Computed properties of KAu2BN2 (I4/mmm)

KAu2BN2 was modelled from LiAg2BN2 (I4/mmm; itself made from KNa2BN2 by substitution) by replacing Li by K, then replacing Ag by Au.

We optimised the atoms and lattice with plane-wave r2SCAN in VASP, keeping the symmetry. For comparison we relaxed it with PBEsol (VASP) and the machine-learned potential PET-OMAD-S.

Computing times, on virtual CPUs of a shared server
Method | k-points | One run
r2SCAN (VASP) | 9×9×9 | not given
r2SCAN (GPAW) | 9×9×9 | 7.1 min on 8 CPUs
PBEsol (VASP) | 9×9×9 | not given
rSCAN (VASP) | 9×9×9 | not given
PET-OMAD-S | n/a | under 1 s on 1 CPU
One run is the wall time to compute the 6-atom cell from scratch, at fixed geometry with those k-points, plus any analysis of its bands, orbitals and charges, which differs between methods.

A machine-learned potential finds that this structure, once disturbed, distorts and gains at least 410 meV per atom. The density of states is a broadened average over interpolated bands, and can be 20% or more from the value at the Fermi level itself.

The crystal is tetragonal (I4/mmm). Its primitive cell in JSON:
{"lattice_angstrom": [[0.0, -4.1343, 0.0], [-4.1343, 0.0, 0.0], [2.0672, -2.0672, -5.4484]], "species": ["K", "B", "N", "N", "Au", "Au"], "fractional": [[0.5, 0.5, 0.0], [0.0, 0.0, 0.0], [0.8772, 0.1228, 0.2455], [0.1228, 0.8772, 0.7545], [0.25, 0.25, 0.5], [0.75, 0.75, 0.5]]}

At 0 K, PET-OMAD-S finds it unstable, with imaginary vibration at the zone centre (down to 167i cm⁻¹). In r2SCAN it is unstable against its elements.

Formation energy (eV/atom): r2SCAN gives 0.320, PBEsol gives 0.371, PET-OMAD-S gives 0.344
Volume per atom (Å³): r2SCAN gives 15.52, PBEsol gives 14.98, PET-OMAD-S gives 14.85
Density of states at E_F (states/eV per atom): r2SCAN gives 0.31, PBEsol gives 0.35

It has no band gap in r2SCAN, and the states at the Fermi level are mainly N p and Au d.